Relaxed structures: BiTaO4

In BiTaO4, one Ta atom in 4 (site 1 of 2) was replaced by Fe or Sr. All runs used one cell of 24 atoms, in which the atoms and the lattice relaxed.

Fe substituting for Ta (site 1 of 2) in BiTaO4 (P-1), 1 in 4, spin-polarized, relaxed in HSE06:
24
Lattice="5.516 0.0252 0.0321 -0.4088 7.5752 -0.0451 0.0322 -1.6985 7.5489" pbc="T T T"
O 1.525 5.069 0.417
Bi 3.675 6.538 0.789
O 5.207 0.889 1.116
O 2.647 0.551 1.356
Ta 3.869 2.377 1.54
O 5.07 3.748 1.723
O 2.169 3.11 2.109
Fe 1.164 4.642 2.345
O -0.006 6.123 2.436
O 2.512 5.644 2.7
Bi 1.104 0.572 2.914
O 4.247 1.72 3.412
O 0.79 4.262 4.012
Bi 4.131 5.231 4.523
O 2.488 0.164 4.819
O 5.19 -0.341 5.059
Ta 4.002 1.272 5.254
O 2.994 2.95 5.473
O 0.203 2.113 5.814
Ta 1.305 3.601 6.164
O 2.486 5.372 6.248
O -0.134 4.944 6.366
Bi 1.494 -0.549 6.673
O 3.54 0.82 7.171

Fe substituting for Ta (site 1 of 2) in BiTaO4 (P-1), 1 in 4, spin-polarized, relaxed in r2SCAN:
24
Lattice="5.5185 0.0281 0.0278 -0.4049 7.5568 -0.046 0.0255 -1.6957 7.5381" pbc="T T T"
O 1.543 5.046 0.424
Bi 3.703 6.499 0.793
O 5.216 0.906 1.08
O 2.656 0.554 1.35
Ta 3.868 2.374 1.526
O 5.069 3.763 1.711
O 2.158 3.088 2.112
Fe 1.156 4.633 2.341
O -0.013 6.125 2.427
O 2.524 5.637 2.708
Bi 1.114 0.597 2.925
O 4.269 1.724 3.396
O 0.78 4.236 4.021
Bi 4.108 5.194 4.497
O 2.486 0.164 4.79
O 5.187 -0.35 5.055
Ta 4.001 1.264 5.241
O 3.005 2.959 5.443
O 0.214 2.085 5.811
Ta 1.305 3.59 6.149
O 2.48 5.362 6.225
O -0.14 4.922 6.386
Bi 1.455 -0.549 6.675
O 3.525 0.848 7.153

Sr substituting for Ta (site 1 of 2) in BiTaO4 (P-1), 1 in 4, spin-polarized, relaxed in HSE06:
24
Lattice="5.3825 0.1254 -0.0306 -0.2622 8.1966 0.2976 -0.0845 -1.5011 7.5372" pbc="T T T"
O 1.822 5.728 0.452
O 0.028 1.29 1.032
O 2.752 0.43 1.222
Bi 3.701 6.854 1.313
Ta 3.87 2.562 1.441
O 4.376 4.285 1.645
O 2.178 2.652 2.321
Sr 1.173 4.756 2.557
Bi 1.203 0.762 2.848
O -0.11 7.048 3.07
O 2.851 6.362 3.255
O 4.63 2.057 3.446
O 0.019 4.751 4.613
O 2.446 0.72 4.682
Bi 4.13 6.443 4.856
O 4.986 0.096 5.267
Ta 3.868 1.903 5.266
O 2.682 3.427 5.3
O 2.494 6.041 6.051
O 0.068 2.665 6.201
Ta 1.158 4.227 6.22
Bi 1.396 -0.456 6.725
O -0.009 5.856 6.784
O 3.337 1.268 7.114

Sr substituting for Ta (site 1 of 2) in BiTaO4 (P-1), 1 in 4, spin-polarized, relaxed in PBEsol:
24
Lattice="5.3768 0.123 -0.0295 -0.2635 8.1237 0.3238 -0.0832 -1.4634 7.5315" pbc="T T T"
O 1.786 5.661 0.496
O 0.053 1.318 1.031
O 2.786 0.484 1.202
Bi 3.707 6.764 1.297
Ta 3.867 2.548 1.444
O 4.343 4.31 1.633
O 2.206 2.647 2.385
Sr 1.15 4.703 2.595
Bi 1.231 0.727 2.851
O -0.132 6.939 3.059
O 2.773 6.361 3.277
O 4.647 2.081 3.433
O -0.006 4.651 4.644
O 2.476 0.703 4.707
Bi 4.099 6.388 4.877
O 5.017 0.138 5.24
Ta 3.901 1.923 5.252
O 2.701 3.444 5.306
O 2.43 5.997 6.098
O 0.113 2.58 6.231
Ta 1.155 4.201 6.238
Bi 1.424 -0.376 6.71
O -0.057 5.797 6.822
O 3.315 1.289 7.11

Sr substituting for Ta (site 1 of 2) in BiTaO4 (P-1), 1 in 4, spin-polarized, relaxed in r2SCAN:
24
Lattice="5.389 0.1343 -0.0324 -0.2483 8.1704 0.3109 -0.09 -1.4848 7.5488" pbc="T T T"
O 1.824 5.698 0.474
O 0.036 1.3 1.035
O 2.771 0.45 1.202
Bi 3.724 6.817 1.299
Ta 3.88 2.573 1.435
O 4.372 4.313 1.653
O 2.201 2.646 2.343
Sr 1.179 4.734 2.594
Bi 1.23 0.736 2.848
O -0.109 6.995 3.076
O 2.822 6.391 3.267
O 4.653 2.087 3.45
O 0.001 4.692 4.643
O 2.47 0.725 4.703
Bi 4.127 6.433 4.875
O 5.003 0.131 5.267
Ta 3.897 1.929 5.259
O 2.696 3.454 5.3
O 2.47 6.037 6.085
O 0.096 2.621 6.24
Ta 1.16 4.214 6.244
Bi 1.404 -0.407 6.729
O -0.017 5.839 6.814
O 3.33 1.3 7.126
